Relaxed structures: CoNiSi4

In CoNiSi4, a fraction x of the Ni atoms was replaced by Ru. Every composition used one cell of 12 atoms with 2 of these sites, and the atoms and the lattice relaxed.

CoNiSi4 (P4/mmm), relaxed in PBEsol (GPAW):
{"group": "P4/mmm", "cell": {"a": 3.774, "c": 5.364}, "sites": [["Co", "1a", 0, 0, 0], ["Ni", "1d", 0.5, 0.5, 0.5], ["Si", "4i", 0, 0.5, 0.2459]]}

CoRuSi4 (P4/mmm), relaxed in PBEsol (GPAW):
{"group": "P4/mmm", "cell": {"a": 3.727, "c": 5.895}, "sites": [["Co", "1a", 0, 0, 0], ["Ru", "1d", 0.5, 0.5, 0.5], ["Si", "4i", 0, 0.5, 0.2271]]}
